Crystal record: Pt2Zn4InSi (P-6m2)

Pt2Zn4InSi was modelled from Pt2Zn4AlSi (P-6m2) by replacing Al by In.

r2SCAN: meta-GGA DFT (VASP), gave the structure
PET-OMAD-S: machine-learned potential, relaxed for itself

Computing times, on virtual CPUs of a shared Intel Xeon server
Method | k-points | One run
r2SCAN (VASP) | 11×11×5 | not given
r2SCAN (GPAW) | 11×11×5 | 3.2 min on 8 CPUs
TASK (VASP) | 11×11×5 | not given
HSE06 (VASP) | 10×10×4 | not given
PET-OMAD-S | n/a | under 1 s on 1 CPU
One run is the wall time to compute the 8-atom cell from scratch, at fixed geometry with those k-points, plus any analysis of its bands, orbitals and charges, which differs between methods. HSE06 (VASP) takes its exact exchange from every second k-point along each axis.

A machine-learned potential finds that this structure, once disturbed, distorts and gains at least 55 meV per atom. The density of states is a broadened average over interpolated bands, and can be 20% or more from the value at the Fermi level itself.

The crystal is hexagonal (P-6m2). Its primitive cell in extended XYZ format, in Å:
8
Lattice="4.3495 0 0 -2.1747 3.7668 0 0 0 7.9967" pbc="T T T"
In 2.175 1.256 0
Si 2.175 1.256 3.998
Zn 0 0 2.602
Zn 0 0 5.395
Zn 0 2.511 1.392
Zn 0 2.511 6.605
Pt 0 0 0
Pt 0 2.511 3.998

Property | Method and value
Formation energy (eV/atom) | r2SCAN gives −0.286, PET-OMAD-S gives −0.269
Volume per atom (Å³) | r2SCAN gives 16.38, PET-OMAD-S gives 16.14
Bulk modulus (GPa) | PET-OMAD-S gives 127
Density of states at E_F (states/eV per atom) | r2SCAN gives 0.17

It has no band gap in r2SCAN. It has none in HSE06 either.

At 0 K, PET-OMAD-S finds it unstable, with imaginary vibration in a supercell of 32 atoms (down to 36i cm⁻¹).